Relaxed structures: TiPtSi2

Films of TiPtSi2 with (010) faces were cut to different thicknesses. Each has the bulk's composition, and bare surfaces. Indices refer to the conventional cell of the ordered crystal (Pmn21). The in-plane lattice was held at the bulk's, and all atoms relaxed.

The (010) surface of TiPtSi2 (Pmn21), 5.5 Å film, relaxed in PBEsol (GPAW):
8
Lattice="6.2426 0 0 0 3.5449 0 0 0 17.2641" pbc="T T F"
Si 0.661 1.772 6.588
Ti 4.089 1.772 7.099
Pt 2.002 0 7.55
Si 5.733 0 8.022
Si 2.612 1.772 9.243
Pt 5.124 1.772 9.714
Ti 0.968 0 10.165
Si 3.782 0 10.676

The (010) surface of TiPtSi2 (Pmn21), 10.9 Å film, relaxed in PBEsol (GPAW):
16
Lattice="6.2426 0 0 0 3.5449 0 0 0 22.7219" pbc="T T F"
Si 0.542 1.772 6.682
Ti 4.108 1.772 7.045
Pt 1.987 0 7.478
Si 5.642 0 8.143
Si 2.786 1.772 9.159
Ti 1.166 0 10.048
Pt 5.133 1.772 9.962
Si 3.606 0 10.83
Si 0.485 1.772 11.892
Ti 4.288 1.772 12.674
Pt 2.012 0 12.76
Si 5.907 0 13.562
Si 2.521 1.772 14.579
Pt 5.108 1.772 15.244
Ti 0.987 0 15.677
Si 3.663 0 16.04

The (010) surface of TiPtSi2 (Pmn21), 16.4 Å film, relaxed in PBEsol (GPAW):
24
Lattice="6.2426 0 0 0 3.5449 0 0 0 28.1797" pbc="T T F"
Si 0.53 1.772 6.675
Ti 4.091 1.772 7.042
Pt 1.971 0 7.465
Si 5.63 0 8.134
Si 2.748 1.772 9.147
Pt 5.122 1.772 9.948
Ti 1.132 0 10.057
Si 3.57 0 10.8
Si 0.499 1.772 11.93
Ti 4.301 1.772 12.592
Pt 2.021 0 12.786
Si 5.842 0 13.607
Si 2.721 1.772 14.573
Pt 5.142 1.772 15.394
Ti 1.18 0 15.588
Si 3.62 0 16.25
Si 0.449 1.772 17.38
Ti 4.253 1.772 18.122
Pt 2.001 0 18.232
Si 5.869 0 19.032
Si 2.509 1.772 20.046
Pt 5.092 1.772 20.715
Ti 0.969 0 21.138
Si 3.651 0 21.505
